Relaxed structures: ZnSiPAs

In ZnSiPAs, a fraction x of the As atoms was replaced by Sb. Every composition used one cell of 8 atoms with 2 of these sites, and the atoms and the lattice relaxed.

ZnSiPAs (I212121), relaxed in HSE06 (our DFT code):
{"group": "I2_12_12_1", "cell": {"a": 5.491, "b": 5.536, "c": 10.703}, "sites": [["As", "4a", 0.2373, 0, 0.25], ["P", "4b", 0.25, 0.4774, 0], ["Si", "4c", 0, 0.25, 0.1212], ["Zn", "4c", 0, 0.25, 0.6177]]}

ZnSiPAs (I212121), relaxed in r2SCAN-L (VASP):
{"group": "I2_12_12_1", "cell": {"a": 5.474, "b": 5.518, "c": 10.712}, "sites": [["As", "4a", 0.2402, 0, 0.25], ["P", "4b", 0.25, 0.479, 0], ["Si", "4c", 0, 0.25, 0.1211], ["Zn", "4c", 0, 0.25, 0.6167]]}

Zn2Si2P2SbAs (C2), relaxed in PBEsol (our DFT code):
{"group": "C2", "cell": {"a": 12.229, "b": 5.538, "c": 5.607, "beta": 116.62}, "sites": [["As", "2a", 0, 0.9977, 0], ["P", "4c", 0.25, 0.5025, 0.2309], ["Sb", "2b", 0, 0.5008, 0.5], ["Si", "4c", 0.1327, 0.7619, 0.8939], ["Zn", "4c", 0.1393, 0.2364, 0.376]]}

Zn2Si2P2SbAs (C2), relaxed in r2SCAN (our DFT code):
{"group": "C2", "cell": {"a": 12.264, "b": 5.567, "c": 5.634, "beta": 116.67}, "sites": [["As", "2a", 0, 0.9945, 0], ["P", "4c", 0.25, 0.5024, 0.2291], ["Sb", "2b", 0, 0.5036, 0.5], ["Si", "4c", 0.133, 0.7618, 0.8941], ["Zn", "4c", 0.1381, 0.2368, 0.3751]]}

Zn2Si2P2SbAs (C2), relaxed in r2SCAN-L (VASP):
{"group": "C2", "cell": {"a": 12.272, "b": 5.57, "c": 5.641, "beta": 116.68}, "sites": [["As", "2a", 0, 0.9941, 0], ["P", "4c", 0.2499, 0.5023, 0.2281], ["Sb", "2b", 0, 0.5041, 0.5], ["Si", "4c", 0.1334, 0.7617, 0.8945], ["Zn", "4c", 0.1382, 0.2369, 0.3757]]}

Zn2Si2P2SbAs (C2), relaxed in LDA (CP2K):
{"group": "C2", "cell": {"a": 12.15, "b": 5.499, "c": 5.563, "beta": 116.62}, "sites": [["As", "2a", 0, 0.998, 0], ["P", "4c", 0.2499, 0.5022, 0.2315], ["Sb", "2b", 0, 0.501, 0.5], ["Si", "4c", 0.1327, 0.7617, 0.8937], ["Zn", "4c", 0.1388, 0.2366, 0.3762]]}

ZnSiPSb (I212121), relaxed in HSE06 (our DFT code):
{"group": "I2_12_12_1", "cell": {"a": 5.673, "b": 5.785, "c": 11.241}, "sites": [["P", "4b", 0.25, 0.4742, 0], ["Sb", "4a", 0.2472, 0, 0.25], ["Si", "4c", 0, 0.25, 0.1123], ["Zn", "4c", 0, 0.25, 0.6068]]}

ZnSiPSb (I212121), relaxed in r2SCAN (our DFT code):
{"group": "I2_12_12_1", "cell": {"a": 5.659, "b": 5.755, "c": 11.258}, "sites": [["P", "4b", 0.25, 0.4775, 0], ["Sb", "4a", 0.2498, 0, 0.75], ["Si", "4c", 0, 0.25, 0.1123], ["Zn", "4c", 0, 0.25, 0.6064]]}

ZnSiPSb (I212121), relaxed in LDA (CP2K):
{"group": "I2_12_12_1", "cell": {"a": 5.589, "b": 5.677, "c": 11.137}, "sites": [["P", "4b", 0.25, 0.4801, 0], ["Sb", "4a", 0.2471, 0, 0.75], ["Si", "4c", 0, 0.25, 0.1129], ["Zn", "4c", 0, 0.25, 0.6057]]}
